Relaxed structures: AgCu5

In AgCu5, every Ag atom was replaced by Ni, Rh or In. Each began in the structure of AgCu5, and the atoms and the lattice relaxed within its symmetry.

AgCu5 (P-3m1), relaxed in PBEsol (GPAW):
{"group": "P-3m1", "cell": {"a": 2.621, "c": 12.562}, "sites": [["Ag", "1b", 0, 0, 0.5], ["Cu", "1a", 0, 0, 0], ["Cu", "2d", "1/3", "2/3", 0.1599], ["Cu", "2d", "1/3", "2/3", 0.6805]]}

NiCu5 (P-3m1), spin-polarized, relaxed in r2SCAN (VASP):
{"group": "P-3m1", "cell": {"a": 2.512, "c": 12.37}, "sites": [["Cu", "1a", 0, 0, 0], ["Cu", "2d", "1/3", "2/3", 0.1685], ["Cu", "2d", "1/3", "2/3", 0.6637], ["Ni", "1b", 0, 0, 0.5]]}

NiCu5 (P-3m1), spin-polarized, relaxed in PBEsol (GPAW):
{"group": "P-3m1", "cell": {"a": 2.509, "c": 12.355}, "sites": [["Cu", "1a", 0, 0, 0], ["Cu", "2d", "1/3", "2/3", 0.1685], ["Cu", "2d", "1/3", "2/3", 0.6635], ["Ni", "1b", 0, 0, 0.5]]}

RhCu5 (P-3m1), relaxed in PBEsol (GPAW):
{"group": "P-3m1", "cell": {"a": 2.58, "c": 12.444}, "sites": [["Cu", "1a", 0, 0, 0], ["Cu", "2d", "1/3", "2/3", 0.1641], ["Cu", "2d", "1/3", "2/3", 0.673], ["Rh", "1b", 0, 0, 0.5]]}

InCu5 (P-3m1), relaxed in r2SCAN (VASP):
{"group": "P-3m1", "cell": {"a": 2.759, "c": 12.398}, "sites": [["Cu", "1a", 0, 0, 0], ["Cu", "2d", "1/3", "2/3", 0.1554], ["Cu", "2d", "1/3", "2/3", 0.6893], ["In", "1b", 0, 0, 0.5]]}

InCu5 (P-3m1), relaxed in PBEsol (GPAW):
{"group": "P-3m1", "cell": {"a": 2.742, "c": 12.382}, "sites": [["Cu", "1a", 0, 0, 0], ["Cu", "2d", "1/3", "2/3", 0.1563], ["Cu", "2d", "1/3", "2/3", 0.6875], ["In", "1b", 0, 0, 0.5]]}

InCu5 (P-3m1), held on the lattice of AgCu5, relaxed in r2SCAN (VASP):
{"group": "P-3m1", "cell": {"a": 2.632, "c": 12.595}, "sites": [["Cu", "1a", 0, 0, 0], ["Cu", "2d", "1/3", "2/3", 0.1562], ["Cu", "2d", "1/3", "2/3", 0.6879], ["In", "1b", 0, 0, 0.5]]}

InCu5 (P-3m1), held on the lattice of AgCu5, relaxed in PBEsol (GPAW):
{"group": "P-3m1", "cell": {"a": 2.621, "c": 12.563}, "sites": [["Cu", "1a", 0, 0, 0], ["Cu", "2d", "1/3", "2/3", 0.1568], ["Cu", "2d", "1/3", "2/3", 0.6867], ["In", "1b", 0, 0, 0.5]]}
